Trigonal IrNi3Cu2 from first principles

IrNi3Cu2 was modelled from CoNi3Cu2 (P-3m1) by replacing Co by Ir.

Structure relaxed by r2SCAN in our DFT code. Relaxed separately: the hybrid HSE06 (our DFT code) and PBEsol (our DFT code).

Computing times, on virtual CPUs of a shared AMD EPYC server
Method | k-points | One run
r2SCAN (our DFT code) | 8×8×6 | 86 s on 2 CPUs
PBEsol (our DFT code) | 8×8×6 | 2.1 min on 1 CPU
r2SCAN+rVV10 (our DFT code) | 8×8×6 | 53 s on 2 CPUs
MVS (VASP) | 8×8×6 | not given
HSEsol (our DFT code) | 8×8×6 | 1.8 min on 16 CPUs
HSE06 (our DFT code) | 8×8×6 | 5.8 min on 16 CPUs
PBEsol+DMFT (w2dynamics) | 8×8×6 | not given
One run is the wall time to compute the 12-atom cell from scratch, at fixed geometry with those k-points, plus any analysis of its bands, orbitals and charges, which differs between methods. DMFT's k-points and times are for primitive cells, which can have fewer atoms, and one run covers its bands and all the iterations of its loop.

r2SCAN tends to overstate a metal's moments. HSE06 tends to make a metal's bands too wide and its moments too large, so a GGA is often nearer to measurement. The density of states is a broadened average over interpolated bands, and can be 20% or more from the value at the Fermi level itself. The spins were started parallel, and another order may lie lower.

The crystal is trigonal (P-3m1). Its primitive cell in extended XYZ format, in Å:
12
Lattice="5.0679 0 0 -2.5339 4.3889 0 0 0 6.2459" pbc="T T T"
Ir 0 2.926 2.12
Ir 2.534 1.463 4.125
Ni -1.286 3.669 4.159
Ni 3.82 0.72 2.086
Ni 0 1.44 4.159
Ni 2.534 2.948 2.086
Ni 1.286 3.669 4.159
Ni 1.247 0.72 2.086
Cu 0 0 0
Cu 2.534 0 0
Cu -1.267 2.194 0
Cu 1.267 2.194 0

Formation energy (eV/atom): r2SCAN gives 0.052, PBEsol gives 0.049
Spin moment per atom (μB): r2SCAN gives 0.51, HSE06 gives 0.66, PBEsol gives 0.24
Volume per atom (Å³): r2SCAN gives 11.58, PBEsol gives 11.36
Bulk modulus (GPa): r2SCAN gives 211, PBEsol gives 228
Density of states within 0.4 eV of E_F (states/eV per atom): r2SCAN gives 0.97, HSE06 gives 0.29, PBEsol gives 1.28
Shear modulus (GPa): r2SCAN gives 84, PBEsol gives 94

It has no band gap in r2SCAN, and the states at the Fermi level are mainly Ni d and Ir d. It has none in HSEsol or HSE06 either. Dynamical mean-field theory (PBEsol+DMFT in w2dynamics; U = 8.5 eV and J = 0.93 eV on Ni d) describes the paramagnet at 600 K. Such results depend on U and J. The paramagnet is a Fermi liquid. It has a mass enhancement of 1.6 and no large unscreened d moment.

At 0 K, PBEsol finds no imaginary vibration at the zone centre. In r2SCAN it is unstable against its elements.